Relaxed structures: CdZnO2

Films of CdZnO2 with (010) faces were cut to different thicknesses. Each has the bulk's composition, and bare surfaces. Indices refer to the conventional cell of the ordered crystal (Pmc21). The in-plane lattice was held at the bulk's, and all atoms relaxed.

The (010) surface of CdZnO2 (Pmc21), 6.1 Å film, relaxed in PBE (VASP):
8
Lattice="5.5785 0 0 0 3.4403 0 0 0 16.9676" pbc="T T F"
O 0.586 0 6.449
Cd 2.597 0 7.109
Zn 0.01 1.72 7.145
O 3.721 1.72 7.805
O 0.931 1.72 9.163
Zn 2.799 1.72 9.823
Cd 5.386 0 9.859
O 3.376 0 10.519

The (010) surface of CdZnO2 (Pmc21), 12.1 Å film, relaxed in PBE (VASP):
16
Lattice="5.5785 0 0 0 3.4403 0 0 0 23.0391" pbc="T T F"
O 0.497 0 6.539
Cd 2.577 0 6.866
Zn 0.011 1.72 7.371
O 3.62 1.72 7.684
O 0.858 1.72 9.273
Zn 2.833 1.72 9.56
Cd 0.055 0 10.396
O 3.377 0 10.452
O 0.588 0 12.587
Cd 2.844 0 12.643
Zn 0.044 1.72 13.479
O 3.647 1.72 13.766
O 0.831 1.72 15.355
Zn 2.8 1.72 15.668
Cd 5.366 0 16.173
O 3.286 0 16.5

The (010) surface of CdZnO2 (Pmc21), 18.2 Å film, relaxed in PBE (VASP):
24
Lattice="5.5785 0 0 0 3.4403 0 0 0 29.1107" pbc="T T F"
O 0.477 0 6.544
Cd 2.56 0 6.849
Zn 5.574 1.72 7.382
O 3.6 1.72 7.669
O 0.836 1.72 9.283
Zn 2.815 1.72 9.542
Cd 0.046 0 10.423
O 3.364 0 10.433
O 0.564 0 12.612
Cd 2.814 0 12.605
Zn 0.042 1.72 13.552
O 3.63 1.72 13.73
O 0.841 1.72 15.381
Zn 2.831 1.72 15.559
Cd 0.025 0 16.506
O 3.353 0 16.499
O 0.574 0 18.678
Cd 2.835 0 18.687
Zn 0.026 1.72 19.569
O 3.625 1.72 19.828
O 0.81 1.72 21.441
Zn 2.784 1.72 21.729
Cd 5.349 0 22.262
O 3.266 0 22.566
